Trigonal Cd2Hg2S3Te from first principles

This crystal was derived from Cd2Zn2S3Te (P3m1; itself made from CdS by substitution) by replacing Zn by Hg.

How was it computed?
Structure relaxed by PBEsol in the program GPAW. Relaxed separately: the machine-learned potential PET-OMat-S and r2SCAN (our DFT code).

Computing times, on virtual CPUs of a shared Intel Xeon (Granite Rapids) server
Method | k-points | One run
PBEsol (GPAW) | 11×11×3 | 2.3 min on 4 CPUs
r2SCAN (our DFT code) | 11×11×3 | not given
PET-OMat-S | n/a | under 1 s on 1 CPU
One run is the wall time to compute the 8-atom cell from scratch, at fixed geometry with those k-points, plus any analysis of its bands, orbitals and charges, which differs between methods.

The formation energy's elemental references include the S8 molecule.

What does the calculation predict?
Method | Formation energy (eV/atom) | Volume per atom (Å³) | Bulk modulus (GPa)
PBEsol | −0.347 | 27.24 | n/a
PET-OMat-S | −0.322 | 28.94 | 44
r2SCAN | −0.439 | 27.99 | n/a

It has no band gap in PBEsol.

What is known of its stability?
At 0 K, PET-OMat-S finds no imaginary vibration in a supercell of 32 atoms.

Where are the atoms?
The crystal is trigonal (P3m1). Its primitive cell in fractional coordinates:
a, b, c = 4.253, 4.253, 13.913 Å; α, β, γ = 90°, 90°, 120°
S 0.6667 0.3333 0.4504
S 0.6667 0.3333 0.9252
S 0.3333 0.6667 0.6912
Hg 0.3333 0.6667 0.9824
Hg 0.3333 0.6667 0.5071
Cd 0.6667 0.3333 0.2704
Cd 0.6667 0.3333 0.7432
Te 0.3333 0.6667 0.1841